Computed properties of Lu4C2SSe (P-6m2)

This crystal was modelled from Sc4C2SSe (P-6m2) by replacing Sc by Lu.

How was it computed?
We optimised the atoms and lattice with plane-wave PBEsol, keeping the symmetry. For comparison we relaxed it with the machine-learned potential PET-OMAD-S, r2SCAN and the hybrid HSE06.

Computing times, on virtual CPUs of a shared AMD EPYC server
Method | k-points | One run
PBEsol | 12×12×3 | 56 s on 1 CPU
r2SCAN | 12×12×3 | 72 s on 1 CPU
HSE06 | 10×10×3 | 48 s on 8 CPUs
HSE12 | 10×10×3 | 53 s on 8 CPUs
PET-OMAD-S | n/a | under 1 s on 1 CPU
One run is the wall time to compute the 8-atom cell from scratch, at fixed geometry with those k-points, plus any analysis of its bands, orbitals and charges, which differs between methods.

The formation energy's elemental references include diamond-cubic C and the S8 molecule. The density of states is a broadened average over interpolated bands, and can be 20% or more from the value at the Fermi level itself. A review of the runs doubts the density of states from r2SCAN, as the average over energy may be far from the value at the Fermi level itself, and can even change the other way.

Where are the atoms?
data_Lu4C2SSe
_symmetry_space_group_name_H-M 'P-6m2'
_symmetry_Int_Tables_number 187
_cell_length_a 3.584
_cell_length_b 3.584
_cell_length_c 12.564
_cell_angle_alpha 90
_cell_angle_beta 90
_cell_angle_gamma 120
loop_
_atom_site_label
_atom_site_fract_x
_atom_site_fract_y
_atom_site_fract_z
C1 0.3333 0.6667 0.2546
S1 0 0 0.5
Lu1 0.6667 0.3333 0.3565
Lu2 0 0 0.1536
Se1 0.6667 0.3333 0

What is known of its stability?
At 0 K, PBEsol finds no imaginary vibration in a supercell of 256 atoms.

What does the calculation predict?
Property | PBEsol | PET-OMAD-S | r2SCAN | HSE06
Formation energy (eV/atom) | −1.291 | −1.166 | −1.512 | −1.409
Volume per atom (Å³) | 17.47 | 17.41 | 18.02 | 18.26
Bulk modulus (GPa) | 115 | 100 | n/a | n/a
Density of states at E_F (states/eV per atom) | 0.09 | n/a | 0.02 | n/a
Shear modulus (GPa) | 87 | 69 | n/a | n/a
Debye temperature from elasticity (K) | 375 | 334 | n/a | n/a
Highest phonon at Γ (cm⁻¹) | 541 | 498 | n/a | n/a

It has no band gap in PBEsol.